Relaxed structures: Ca5Ag4Zn

The outermost plane of Ag on both faces of a (101) film of Ca5Ag4Zn was replaced by Li, Cu or Au. The film has 20 atoms in its cell. They relaxed, at the in-plane lattice that an earlier step gave it.

A (101) film of Ca5Ag4Zn, about 7 Å thick ({510} on the underlying cubic axes), relaxed in PBEsol:
20
Lattice="18.3412 0 0 0 3.6552 0 0 0 19.4483" pbc="T T F"
Ag 1.471 1.828 6.726
Ca 10.169 0 6.843
Ag 4.3 1.828 6.891
Ca 13.832 0 7.384
Ca 17.621 0 7.931
Ca 6.351 0 8.373
Ca 2.779 0 8.729
Zn 8.879 1.828 8.774
Ag 11.584 1.828 8.84
Ag 15.51 1.828 9.295
Ag 0.646 1.828 10.154
Ag 4.572 1.828 10.608
Ca 13.377 0 10.72
Zn 7.277 1.828 10.675
Ca 9.805 0 11.075
Ca 16.876 0 11.518
Ca 2.324 0 12.064
Ca 5.987 0 12.605
Ag 11.856 1.828 12.558
Ag 14.685 1.828 12.722

A (101) film of Ca5Ag4Zn, about 7 Å thick ({510} on the underlying cubic axes), relaxed in r2SCAN:
20
Lattice="18.3412 0 0 0 3.6552 0 0 0 19.4483" pbc="T T F"
Ag 1.478 1.828 6.603
Ca 10.145 0 6.784
Ag 4.317 1.828 6.779
Ca 13.826 0 7.349
Ca 17.634 0 7.901
Ca 6.359 0 8.332
Ca 2.784 0 8.687
Zn 8.883 1.828 8.769
Ag 11.583 1.828 8.808
Ag 15.504 1.828 9.256
Ag 0.652 1.828 10.192
Ag 4.573 1.828 10.64
Zn 7.273 1.828 10.68
Ca 13.372 0 10.761
Ca 9.797 0 11.117
Ca 16.863 0 11.548
Ca 2.33 0 12.099
Ca 6.011 0 12.664
Ag 11.839 1.828 12.67
Ag 14.678 1.828 12.845

A (101) film of Ca5Ag4Zn, about 7 Å thick ({510} on the underlying cubic axes), with Li for the outermost Ag, relaxed in PBEsol:
20
Lattice="18.3412 0 0 0 3.6552 0 0 0 18.9978" pbc="T T F"
Li 1.372 1.828 5.678
Li 4.456 1.828 5.83
Ca 10.204 0 6.664
Ca 13.777 0 7.342
Ca 17.506 0 7.762
Ca 6.388 0 8.207
Ca 2.78 0 8.25
Zn 8.868 1.828 8.532
Ag 11.584 1.828 8.778
Ag 15.423 1.828 9.237
Ag 0.733 1.828 9.76
Ag 4.572 1.828 10.219
Zn 7.288 1.828 10.465
Ca 13.376 0 10.747
Ca 9.768 0 10.791
Ca 16.992 0 11.236
Ca 2.379 0 11.656
Ca 5.952 0 12.334
Li 11.7 1.828 13.167
Li 14.784 1.828 13.319

A (101) film of Ca5Ag4Zn, about 7 Å thick ({510} on the underlying cubic axes), with Li for the outermost Ag, relaxed in r2SCAN:
20
Lattice="18.3412 0 0 0 3.6552 0 0 0 18.9978" pbc="T T F"
Li 1.367 1.828 5.564
Li 4.459 1.828 5.721
Ca 10.174 0 6.601
Ca 13.764 0 7.314
Ca 17.513 0 7.724
Ca 2.779 0 8.204
Ca 6.389 0 8.153
Zn 8.872 1.828 8.529
Ag 11.573 1.828 8.764
Ag 15.422 1.828 9.22
Ag 0.734 1.828 9.778
Ag 4.583 1.828 10.234
Zn 7.283 1.828 10.468
Ca 9.767 0 10.845
Ca 13.377 0 10.794
Ca 16.984 0 11.273
Ca 2.392 0 11.684
Ca 5.982 0 12.397
Li 11.697 1.828 13.277
Li 14.789 1.828 13.434

A (101) film of Ca5Ag4Zn, about 7 Å thick ({510} on the underlying cubic axes), with Cu for the outermost Ag, relaxed in PBEsol:
20
Lattice="18.3412 0 0 0 3.6552 0 0 0 18.9978" pbc="T T F"
Ca 10.124 0 6.546
Cu 1.631 1.828 6.935
Ca 13.885 0 6.994
Cu 4.095 1.828 7.034
Ca 17.726 0 7.699
Ca 6.261 0 8.184
Zn 8.847 1.828 8.524
Ag 11.564 1.828 8.476
Ca 2.786 0 8.747
Ag 15.562 1.828 8.993
Ag 0.594 1.828 10.005
Ca 13.37 0 10.251
Ag 4.592 1.828 10.522
Zn 7.308 1.828 10.474
Ca 9.895 0 10.814
Ca 16.771 0 11.299
Ca 2.271 0 12.004
Cu 12.06 1.828 11.964
Cu 14.525 1.828 12.063
Ca 6.032 0 12.452

A (101) film of Ca5Ag4Zn, about 7 Å thick ({510} on the underlying cubic axes), with Cu for the outermost Ag, relaxed in r2SCAN:
20
Lattice="18.3412 0 0 0 3.6552 0 0 0 18.9978" pbc="T T F"
Ca 10.102 0 6.5
Cu 1.665 1.828 6.777
Cu 4.11 1.828 6.915
Ca 13.883 0 6.968
Ca 17.751 0 7.654
Ca 6.269 0 8.131
Ag 11.57 1.828 8.444
Zn 8.856 1.828 8.527
Ca 2.784 0 8.69
Ag 15.573 1.828 8.935
Ag 0.583 1.828 10.062
Ca 13.372 0 10.308
Zn 7.3 1.828 10.471
Ag 4.586 1.828 10.554
Ca 9.887 0 10.867
Ca 16.747 0 11.344
Ca 2.273 0 12.03
Cu 12.046 1.828 12.082
Cu 14.491 1.828 12.221
Ca 6.054 0 12.498

A (101) film of Ca5Ag4Zn, about 7 Å thick ({510} on the underlying cubic axes), with Au for the outermost Ag, relaxed in PBEsol:
20
Lattice="18.3412 0 0 0 3.6552 0 0 0 18.9978" pbc="T T F"
Ca 10.161 0 6.588
Au 1.467 1.828 6.698
Au 4.327 1.828 6.893
Ca 13.858 0 7.099
Ca 17.683 0 7.673
Ca 6.331 0 8.119
Ag 11.591 1.828 8.533
Ca 2.781 0 8.567
Zn 8.892 1.828 8.555
Ag 15.554 1.828 8.994
Ag 0.602 1.828 10.004
Ca 13.375 0 10.43
Zn 7.264 1.828 10.443
Ag 4.565 1.828 10.465
Ca 9.825 0 10.879
Ca 16.814 0 11.325
Ca 2.298 0 11.899
Au 11.829 1.828 12.105
Au 14.689 1.828 12.3
Ca 5.995 0 12.41

A (101) film of Ca5Ag4Zn, about 7 Å thick ({510} on the underlying cubic axes), with Au for the outermost Ag, relaxed in r2SCAN:
20
Lattice="18.3412 0 0 0 3.6552 0 0 0 18.9978" pbc="T T F"
Ca 10.139 0 6.532
Au 1.462 1.828 6.601
Au 4.356 1.828 6.792
Ca 13.853 0 7.062
Ca 17.687 0 7.645
Ca 6.352 0 8.075
Ca 2.794 0 8.521
Ag 11.595 1.828 8.498
Zn 8.898 1.828 8.552
Ag 15.539 1.828 8.956
Ag 0.617 1.828 10.042
Zn 7.258 1.828 10.446
Ca 13.362 0 10.476
Ag 4.561 1.828 10.5
Ca 9.804 0 10.922
Ca 16.81 0 11.353
Ca 2.303 0 11.936
Au 11.799 1.828 12.205
Au 14.693 1.828 12.397
Ca 6.016 0 12.466
